Relaxed structures: MnSe

Films of MnSe with (10-10) faces were cut to different thicknesses. Each has the bulk's composition, and bare surfaces. The in-plane lattice was held at the bulk's, and all atoms relaxed.

The (10-10) surface of MnSe (P63/mmc), 6.5 Å film, spin-polarized, not the ground state, relaxed in PBEsol (Quantum ESPRESSO):
8
Lattice="3.771 0 0 0 5.7038 0 0 0 18.4426" pbc="T T F"
Se 0 4.278 6.516
Mn 1.885 2.963 7.667
Mn 1.885 5.592 7.667
Se 0 1.426 8.517
Se 1.885 4.278 9.926
Mn 0 0.111 10.775
Mn 0 2.741 10.775
Se 1.885 1.426 11.927

The (10-10) surface of MnSe (P63/mmc), 9.8 Å film, spin-polarized, not the ground state, relaxed in PBEsol (Quantum ESPRESSO):
12
Lattice="3.771 0 0 0 5.7038 0 0 0 21.7082" pbc="T T F"
Se 0 4.278 6.47
Mn 1.885 2.939 7.611
Mn 1.885 5.617 7.611
Se 0 1.426 8.57
Se 1.885 4.278 9.841
Mn 0 0 10.854
Mn 0 2.852 10.854
Se 1.885 1.426 11.867
Se 0 4.278 13.138
Mn 1.885 0.087 14.097
Mn 1.885 2.765 14.097
Se 0 1.426 15.238

The (10-10) surface of MnSe (P63/mmc), 13.1 Å film, spin-polarized, not the ground state, relaxed in PBEsol (Quantum ESPRESSO):
16
Lattice="3.771 0 0 0 5.7038 0 0 0 24.9738" pbc="T T F"
Se 0 4.278 6.476
Mn 1.885 2.942 7.618
Mn 1.885 5.614 7.618
Se 0 1.426 8.58
Se 1.885 4.278 9.841
Mn 0 0.026 10.833
Mn 0 2.826 10.833
Se 1.885 1.426 11.935
Se 0 4.278 13.038
Mn 1.885 2.878 14.141
Mn 1.885 5.678 14.141
Se 0 1.426 15.133
Se 1.885 4.278 16.394
Mn 0 0.09 17.356
Mn 0 2.762 17.356
Se 1.885 1.426 18.498
